Relaxed structures: NaZnSb

Films of NaZnSb with (100) faces were cut to different thicknesses. Each has the bulk's composition, and bare surfaces. The in-plane lattice was held at the bulk's, and all atoms relaxed.

The (100) surface of NaZnSb (P4/nmm), 4.4 Å film, relaxed in PBEsol (VASP):
6
Lattice="4.3965 0 0 0 7.3991 0 0 0 15.1981" pbc="T T F"
Sb 0 1.654 6.435
Na 0 4.755 6.537
Zn 2.198 0.261 6.831
Zn 0 7.138 8.368
Na 2.198 2.645 8.661
Sb 2.198 5.745 8.763

The (100) surface of NaZnSb (P4/nmm), 6.6 Å film, relaxed in PBEsol (VASP):
9
Lattice="4.3965 0 0 0 7.3991 0 0 0 17.3961" pbc="T T F"
Sb 0 1.457 6.241
Na 0 4.786 6.561
Zn 2.198 0.207 6.797
Zn 0 0.169 8.698
Na 2.198 2.575 8.698
Sb 2.198 5.664 8.698
Zn 2.198 0.207 10.599
Na 0 4.786 10.835
Sb 0 1.457 11.155

The (100) surface of NaZnSb (P4/nmm), 8.8 Å film, relaxed in PBEsol (VASP):
12
Lattice="4.3965 0 0 0 7.3991 0 0 0 19.5942" pbc="T T F"
Sb 0 1.607 6.405
Na 0 4.836 6.534
Zn 2.198 0.271 6.761
Sb 2.198 5.738 8.635
Zn 0 0.061 8.687
Na 2.198 2.583 8.754
Na 0 4.816 10.84
Zn 2.198 7.338 10.908
Sb 0 1.661 10.959
Zn 0 7.128 12.833
Na 2.198 2.563 13.06
Sb 2.198 5.792 13.189

The (100) surface of NaZnSb (P4/nmm), 11.0 Å film, relaxed in PBEsol (VASP):
15
Lattice="4.3965 0 0 0 7.3991 0 0 0 21.7923" pbc="T T F"
Sb 0 1.511 6.291
Na 0 4.794 6.539
Zn 2.198 0.213 6.782
Zn 0 0.056 8.643
Na 2.198 2.555 8.689
Sb 2.198 5.698 8.687
Sb 0 1.598 10.896
Na 0 4.859 10.896
Zn 2.198 7.398 10.896
Zn 0 0.056 13.149
Na 2.198 2.555 13.103
Sb 2.198 5.698 13.105
Zn 2.198 0.213 15.01
Na 0 4.794 15.253
Sb 0 1.511 15.501
